Relaxed structures: AgF2

In a sheet of AgF2, every Ag atom was replaced by Li, Cu or In. Each began in the structure of AgF2, and the atoms and the in-plane lattice relaxed within its symmetry.

A sheet of AgF2, relaxed in PBE (VASP) (doubtful):
6
Lattice="4.0842 0 0 0 5.9892 0 0 0 14.4206" pbc="T T F"
F 2.578 1.17 6.321
F 3.548 4.164 6.321
Ag 0 0 7.21
Ag 2.042 2.995 7.21
F 0.536 1.825 8.099
F 1.506 4.819 8.099

A sheet of AgF2, relaxed in PBE+U (GPAW):
6
Lattice="4.1358 0 0 0 5.986 0 0 0 14.4206" pbc="T T F"
F 2.635 1.176 6.33
F 3.569 4.169 6.33
Ag 0 0 7.21
Ag 2.068 2.993 7.21
F 0.567 1.817 8.091
F 1.501 4.81 8.091

A sheet of AgF2, relaxed in BLYP (SIESTA):
6
Lattice="4.0849 0 0 0 6.0666 0 0 0 14.4206" pbc="T T F"
F 2.53 1.163 6.297
F 3.597 4.197 6.297
Ag 0 0 7.21
Ag 2.042 3.033 7.21
F 0.487 1.87 8.124
F 1.555 4.903 8.124

A sheet of LiF2, unstable to distortion according to a learned potential, relaxed in PBE (VASP):
6
Lattice="2.8065 0 0 0 5.7525 0 0 0 14.8972" pbc="T T F"
F 1.403 1.106 6.554
F 0 3.982 6.554
Li 0 0 7.449
Li 1.403 2.876 7.449
F 0 1.771 8.344
F 1.403 4.647 8.344

A sheet of LiF2, unstable to distortion according to a learned potential, relaxed in PBE+U (GPAW):
6
Lattice="2.8279 0 0 0 5.82 0 0 0 14.8972" pbc="T T F"
F 1.414 1.119 6.553
F 0 4.029 6.553
Li 0 0 7.449
Li 1.414 2.91 7.449
F 0 1.791 8.344
F 1.414 4.701 8.344

A sheet of LiF2, unstable to distortion according to a learned potential, relaxed in BLYP (SIESTA):
6
Lattice="2.89 0 0 0 5.8426 0 0 0 14.8972" pbc="T T F"
F 1.445 1.118 6.557
F 0 4.04 6.557
Li 0 0 7.449
Li 1.445 2.921 7.449
F 0 1.803 8.34
F 1.445 4.724 8.34

A sheet of CuF2, spin-polarized, relaxed in PBE (VASP) (doubtful):
6
Lattice="3.5399 0 0 0 5.2954 0 0 0 14.7291" pbc="T T F"
F 2.189 1.01 6.426
F 3.121 3.658 6.426
Cu 0 0 7.365
Cu 1.77 2.648 7.365
F 0.419 1.638 8.303
F 1.351 4.285 8.303

A sheet of CuF2, spin-polarized, relaxed in PBE+U (GPAW):
6
Lattice="3.3517 0 0 0 5.298 0 0 0 14.7291" pbc="T T F"
F 1.955 0.969 6.4
F 3.072 3.618 6.4
Cu 0 0 7.365
Cu 1.676 2.649 7.365
F 0.28 1.68 8.329
F 1.396 4.329 8.329

A sheet of CuF2, spin-polarized, relaxed in BLYP (SIESTA):
6
Lattice="3.6098 0 0 0 5.3595 0 0 0 14.7291" pbc="T T F"
F 2.241 1.023 6.424
F 3.174 3.703 6.424
Cu 0 0 7.365
Cu 1.805 2.68 7.365
F 0.436 1.656 8.305
F 1.369 4.336 8.305

A sheet of InF2, unstable to distortion according to a learned potential, relaxed in PBE (VASP) (doubtful):
6
Lattice="3.6876 0 0 0 6.3872 0 0 0 15.0023" pbc="T T F"
F 1.844 1.065 6.508
F 0 4.258 6.508
In 0 0 7.501
In 1.844 3.194 7.501
F 0 2.129 8.495
F 1.844 5.322 8.495

A sheet of InF2, unstable to distortion according to a learned potential, relaxed in PBE+U (GPAW):
6
Lattice="3.6771 0 0 0 6.3626 0 0 0 15.0023" pbc="T T F"
F 1.839 1.061 6.505
F 0 4.242 6.505
In 0 0 7.501
In 1.839 3.181 7.501
F 0 2.121 8.497
F 1.839 5.302 8.497

A sheet of InF2, unstable to distortion according to a learned potential, relaxed in BLYP (SIESTA):
6
Lattice="3.765 0 0 0 6.5182 0 0 0 15.0023" pbc="T T F"
F 1.883 1.087 6.51
F 0 4.346 6.51
In 0 0 7.501
In 1.883 3.259 7.501
F 0 2.172 8.492
F 1.883 5.431 8.492

A sheet of LiF2, held on the lattice of AgF2, relaxed in PBE (VASP) (doubtful):
6
Lattice="4.0881 0 0 0 5.9904 0 0 0 14.4206" pbc="T T F"
Li 0 0 7.21
F 1.019 1.499 7.21
F 3.064 1.496 7.21
Li 2.044 2.995 7.21
F 1.025 4.494 7.21
F 3.069 4.491 7.21

A sheet of LiF2, held on the lattice of AgF2, relaxed in PBE+U (GPAW):
6
Lattice="4.1258 0 0 0 5.9867 0 0 0 14.4206" pbc="T T F"
Li 0 0 7.21
F 1.031 1.496 7.21
F 3.094 1.497 7.21
Li 2.063 2.993 7.21
F 1.032 4.49 7.21
F 3.095 4.49 7.21

A sheet of LiF2, held on the lattice of AgF2, relaxed in BLYP (SIESTA):
6
Lattice="4.0943 0 0 0 6.0635 0 0 0 14.4206" pbc="T T F"
Li 0 0 7.21
F 1.023 1.516 7.21
F 3.07 1.516 7.21
Li 2.047 3.032 7.21
F 1.024 4.547 7.21
F 3.071 4.548 7.21
